Computed properties of Zr4STe7 (P3m1)

Zr4STe7 was built from Mo4STe7 (P3m1; itself made from MoTe2 by substitution) by replacing Mo by Zr.

Structure relaxed by rVV10 in our DFT code. Also run on that structure: the hybrid HISS+SOC (our DFT code). Relaxed separately: r2SCAN+rVV10 (our DFT code) and BEEF-vdW (VASP).

Computing times, on virtual CPUs of a shared AMD EPYC server
Method | k-points | One run
rVV10 (our DFT code) | 11×11×1 | 68 s on 1 CPU
BEEF-vdW (VASP) | 11×11×1 | not given
r2SCAN+rVV10 (our DFT code) | 11×11×1 | 43 s on 2 CPUs
HSE06 (VASP) | 10×10×1 | not given
HISS+SOC (our DFT code) | 6×6×1 | 4.8 min on 12 CPUs
One run is the wall time to compute the 12-atom cell from scratch, at fixed geometry with those k-points, plus any analysis of its bands, orbitals and charges, which differs between methods. HSE06 (VASP) takes its exact exchange from every second k-point along each axis.

The formation energy's elemental references include the S8 molecule. HISS is a doubly range-separated hybrid on PBE, with exact exchange only at middle range. BEEF-vdW is a GGA with nonlocal correlation for dispersion forces, fitted with surface chemistry in mind. The geometry comes from the rVV10 functional, which tends to make lattice constants too large, by up to about 3%.

The crystal is trigonal (P3m1). Its primitive cell in fractional coordinates:
a, b, c = 3.925, 3.925, 27.457 Å; α, β, γ = 90°, 90°, 120°
S 0.3333 0.6667 0.3119
Zr 0.3333 0.6667 0.1343
Zr 0.6667 0.3333 0.3597
Zr 0.3333 0.6667 0.6204
Zr 0.6667 0.3333 0.8773
Te 0.6667 0.3333 0.066
Te 0.6667 0.3333 0.2027
Te 0.3333 0.6667 0.4324
Te 0.3333 0.6667 0.8088
Te 0.6667 0.3333 0.552
Te 0.6667 0.3333 0.6889
Te 0.3333 0.6667 0.9457

Property | rVV10 | HISS+SOC | r2SCAN+rVV10 | BEEF-vdW
Band gap (eV) | 0.00 | 0.13 | 0.00 | n/a
Formation energy (eV/atom) | −0.824 | n/a | −1.027 | −0.847
Volume per atom (Å³) | 30.52 | n/a | 30.11 | 31.89
Bulk modulus (GPa) | 34 | n/a | 31 | n/a
Shear modulus (GPa) | 14 | n/a | 16 | n/a
Highest TO phonon at Γ (cm⁻¹) | 271 | n/a | 286 | n/a

It has no band gap in rVV10. It has none in HSE06 either.

At 0 K, rVV10 finds no imaginary vibration at the zone centre.